Fe2RuCo3Ga6 (C2/m)

This crystal was derived from FeCoGa2 (P4/mmm) by replacing 33.3% of the Fe by Ru in an ordered pattern.

Method
The geometry is from r2SCAN (our DFT code, 500 eV cutoff) under symmetry constraints. Single-point runs followed with PBEsol+SOC (VASP). Values from PBEsol (our DFT code) follow a separate relaxation.

Computing times, on virtual CPUs of a shared AMD EPYC server
Method | k-points | One run
r2SCAN (our DFT code) | 7×7×6 | 2.5 min on 2 CPUs
PBEsol (our DFT code) | 7×7×6 | 1.9 min on 2 CPUs
PBEsol+SOC (VASP) | 7×7×6 | not given
r2SCAN+rVV10 (our DFT code) | 7×7×6 | 2.2 min on 2 CPUs
PBEsol+DMFT (w2dynamics) | 8×8×6 | not given
One run is the wall time to compute the 12-atom cell from scratch, at fixed geometry with those k-points, plus any analysis of its bands, orbitals and charges, which differs between methods. DMFT's k-points and times are for primitive cells, which can have fewer atoms, and one run covers its bands and all the iterations of its loop.

r2SCAN tends to overstate a metal's moments. The density of states is a broadened average over interpolated bands, and can be 20% or more from the value at the Fermi level itself. Bulk Fe2RuCo3Ga6 was computed with parallel spins. At its relaxed geometry under PBEsol, one antiparallel start ends within 15 meV per magnetic atom, so the true order is left open. That test may not hold for r2SCAN, which finds much larger moments. A review of the runs doubts the density of states and spin moment per atom from PBEsol+DMFT (w2dynamics) and PBEsol+SOC (VASP), as the result may owe much to the strain of another method's geometry.

Structure
Monoclinic, C2/m (No. 12), with a = 8.117 Å, b = 6.000 Å, c = 6.473 Å, β = 109.6°
Ru 2a (0, 0, 0)
Fe 4i (0.352, 0, 0.351)
Co 4i (0.166, 0, 0.666), 2b (0, 1/2, 0)
Ga 4e (1/4, 1/4, 0), 8j (0.089, 0.245, 0.334)

Properties
Property | Method and value
Formation energy (eV/atom) | PBEsol gives −0.265
Spin moment per atom (μB) | PBEsol gives 0.02, PBEsol+SOC gives 0.17
Volume per atom (Å³) | PBEsol gives 11.85
Bulk modulus (GPa) | PBEsol gives 204
Density of states within 0.4 eV of E_F (states/eV per atom) | PBEsol gives 0.89, PBEsol+SOC gives 0.68

SOGGA11 in the program VASP disagrees on the volume per atom, giving 12.83 Å³. LDA in the program GPAW has no result, as it didn't converge within the allowed steps. Local-orbital PBEsol in the program CP2K has no result, as it didn't converge within the allowed steps. Dynamical mean-field theory (PBEsol+DMFT in w2dynamics; U = 7.3 eV and J = 0.88 eV on Co d; U = 6.6 eV and J = 0.82 eV on Fe d; U = 4.7 eV and J = 0.62 eV on Ru d) describes the paramagnet at 600 K. Such results depend on U and J. The paramagnet is a Fermi liquid. It has a mass enhancement of 1.9 and unscreened d moments of up to 0.8 μB.

Stability
At 0 K, r2SCAN finds no imaginary vibration at the zone centre.